Orthorhombic PbSi4C7 from first principles

This crystal was built from GeSi4C7 (Amm2; itself made from C by substitution) by replacing Ge by Pb.

Method
Structure relaxed by r2SCAN+rVV10 in the program VASP.

Computing times, on virtual CPUs of a shared Intel Xeon server
Method | k-points | One run
r2SCAN+rVV10 (VASP) | 12×12×5 | 4.1 min on 12 CPUs
mBEEF (VASP) | 12×12×5 | 8.6 min on 4 CPUs
r2SCAN (VASP) | 12×12×5 | 6.3 min on 4 CPUs
One run is the wall time to compute the 12-atom cell from scratch, at fixed geometry with those k-points, plus any analysis of its bands, orbitals and charges, which differs between methods.

An atom moved by 1.6 Å as the cell relaxed, so its bonds may not be those that it was built with. The cell's proportions changed by 62% as it relaxed. A machine-learned potential finds that this structure, once disturbed, distorts and gains at least 376 meV per atom. The formation energy's elemental references include diamond-cubic C. The density of states is a broadened average over interpolated bands, and can be 20% or more from the value at the Fermi level itself.

Properties
Formation energy (eV/atom): r2SCAN+rVV10 gives 1.148
Volume per atom (Å³): r2SCAN+rVV10 gives 14.61
Density of states within 0.4 eV of E_F (states/eV per atom): r2SCAN+rVV10 gives 0.28

It has no band gap in r2SCAN+rVV10, and the states at the Fermi level are mainly C p. With 15×15×7 k-points in place of 12×12×5, r2SCAN+rVV10 gives a density of states within 0.4 eV of E_F of 0.33 states/eV per atom. The tight-binding model GFN1-xTB has no result, as it relaxes the parent to another structure.

Stability
In r2SCAN+rVV10 it is unstable against its elements.

Structure
The crystal is orthorhombic (Amm2). Its primitive cell in fractional coordinates:
a, b, c = 2.643, 11.624, 5.745 Å; α, β, γ = 90°, 90°, 96.53°
C 0.0322 0.0644 0
C 0.3608 0.7215 0.5
C 0.3011 0.6022 0.5
C 0.2635 0.527 0
C 0.7693 0.5386 0.5
C 0.7102 0.4204 0.5
C 0.5439 0.0878 0
Si 0.9171 0.8341 0.5
Si 0.9348 0.8696 0
Si 0.3393 0.6785 0
Si 0.1535 0.3069 0.5
Pb 0.6745 0.3489 0